Relaxed structures: CoNbO3

In CoNbO3, every Nb atom was replaced by Cr or Mn. Each began in the structure of CoNbO3, and the atoms and the lattice relaxed within its symmetry.

CoNbO3 (R-3), spin-polarized, relaxed in PBEsol (our DFT code):
{"group": "R-3", "cell": {"a": 5.218, "c": 13.413}, "sites": [["Co", "6c", 0, 0, 0.3435], ["Nb", "6c", 0, 0, 0.1526], ["O", "18f", 0.0064, 0.35, 0.4174]]}

CoNbO3 (R-3), spin-polarized, relaxed in SOGGA (VASP):
{"group": "R-3", "cell": {"a": 5.202, "c": 13.375}, "sites": [["Co", "6c", 0, 0, 0.3435], ["Nb", "6c", 0, 0, 0.1525], ["O", "18f", 0.0066, 0.6569, 0.4172]]}

CoNbO3 (R-3), spin-polarized, relaxed in revPBE0 (our DFT code):
{"group": "R-3", "cell": {"a": 5.335, "c": 13.733}, "sites": [["Co", "6c", 0, 0, 0.3462], ["Nb", "6c", 0, 0, 0.1534], ["O", "18f", 0.0082, 0.3583, 0.4212]]}

CoNbO3 (R-3), spin-polarized, relaxed in HSE06 (our DFT code):
{"group": "R-3", "cell": {"a": 5.309, "c": 13.645}, "sites": [["Co", "6c", 0, 0, 0.1544], ["Nb", "6c", 0, 0, 0.3464], ["O", "18f", 0.0077, 0.65, 0.921]]}

CoCrO3 (R-3), spin-polarized, relaxed in SOGGA (VASP):
{"group": "R-3", "cell": {"a": 4.853, "c": 12.987}, "sites": [["Co", "6c", 0, 0, 0.1547], ["Cr", "6c", 0, 0, 0.3522], ["O", "18f", 0.004, 0.6977, 0.7517]]}

CoCrO3 (R-3), spin-polarized, relaxed in revPBE0 (our DFT code):
{"group": "R-3", "cell": {"a": 4.89, "c": 13.242}, "sites": [["Co", "6c", 0, 0, 0.1559], ["Cr", "6c", 0, 0, 0.3513], ["O", "18f", 0.0069, 0.7013, 0.7525]]}

CoCrO3 (R-3), spin-polarized, relaxed in HSE06 (our DFT code):
{"group": "R-3", "cell": {"a": 4.868, "c": 13.177}, "sites": [["Co", "6c", 0, 0, 0.1559], ["Cr", "6c", 0, 0, 0.3513], ["O", "18f", 0.0069, 0.7011, 0.7525]]}

CoMnO3 (R3), spin-polarized, unstable to distortion according to a learned potential, relaxed in PBEsol (our DFT code):
{"group": "R3", "cell": {"a": 4.765, "c": 13.141}, "sites": [["Co", "3a", 0, 0, 0.1537], ["Co", "3a", 0, 0, 0.8463], ["Mn", "3a", 0, 0, 0.3482], ["Mn", "3a", 0, 0, 0.6518], ["O", "9b", 0.0005, 0.3088, 0.75], ["O", "9b", 0.0249, 0.6674, 0.9167]]}

CoMnO3 (started in R3), spin-polarized, unstable to distortion according to a learned potential, relaxed in SOGGA (VASP):
{"group": "R-3", "cell": {"a": 4.757, "c": 13.117}, "sites": [["Co", "6c", 0, 0, 0.3462], ["Mn", "6c", 0, 0, 0.1517], ["O", "18f", 0.0012, 0.6918, 0.2501]]}

CoMnO3 (R3), spin-polarized, unstable to distortion according to a learned potential, relaxed in r2SCAN (our DFT code) (doubtful):
{"group": "R3", "cell": {"a": 4.922, "c": 13.675}, "sites": [["Co", "3a", 0, 0, 0.36], ["Co", "3a", 0, 0, 0.6417], ["Mn", "3a", 0, 0, 0.1576], ["Mn", "3a", 0, 0, 0.8428], ["O", "9b", 0.0172, 0.6472, 0.4218], ["O", "9b", 0.0363, 0.3506, 0.9108]]}

CoMnO3 (R3), held on the lattice of CoNbO3, spin-polarized, relaxed in PBEsol (our DFT code):
{"group": "R3", "cell": {"a": 5.218, "c": 13.413}, "sites": [["Co", "3a", 0, 0, 0.3647], ["Co", "3a", 0, 0, 0.6385], ["Mn", "3a", 0, 0, 0.1576], ["Mn", "3a", 0, 0, 0.8433], ["O", "9b", 0.0121, 0.7023, 0.7548], ["O", "9b", 0.0382, 0.3582, 0.9105]]}

CoMnO3 (R3), held on the lattice of CoNbO3, spin-polarized, relaxed in SOGGA (VASP):
{"group": "R3", "cell": {"a": 5.202, "c": 13.378}, "sites": [["Co", "3a", 0, 0, 0.3639], ["Co", "3a", 0, 0, 0.6395], ["Mn", "3a", 0, 0, 0.1571], ["Mn", "3a", 0, 0, 0.8439], ["O", "9b", 0.0113, 0.7016, 0.7542], ["O", "9b", 0.0378, 0.3586, 0.911]]}

CoMnO3 (R3), held on the lattice of CoNbO3, spin-polarized, relaxed in r2SCAN (our DFT code):
{"group": "R3", "cell": {"a": 5.294, "c": 13.553}, "sites": [["Co", "3a", 0, 0, 0.3693], ["Co", "3a", 0, 0, 0.6406], ["Mn", "3a", 0, 0, 0.1593], ["Mn", "3a", 0, 0, 0.8406], ["O", "9b", 0.0194, 0.71, 0.7549], ["O", "9b", 0.0405, 0.3567, 0.9085]]}

CoMnO3 (R3), held on the lattice of CoNbO3, spin-polarized, relaxed in revPBE0 (our DFT code):
{"group": "R3", "cell": {"a": 5.335, "c": 13.743}, "sites": [["Co", "3a", 0, 0, 0.37], ["Co", "3a", 0, 0, 0.628], ["Mn", "3a", 0, 0, 0.1612], ["Mn", "3a", 0, 0, 0.8386], ["O", "9b", 0.0221, 0.3102, 0.7593], ["O", "9b", 0.0472, 0.6894, 0.9081]]}

CoMnO3 (R3), held on the lattice of CoNbO3, spin-polarized, relaxed in HSE06 (our DFT code):
{"group": "R3", "cell": {"a": 5.308, "c": 13.653}, "sites": [["Co", "3a", 0, 0, 0.1295], ["Co", "3a", 0, 0, 0.8687], ["Mn", "3a", 0, 0, 0.3391], ["Mn", "3a", 0, 0, 0.6607], ["O", "9b", 0.022, 0.3102, 0.259], ["O", "9b", 0.0469, 0.6892, 0.4084]]}
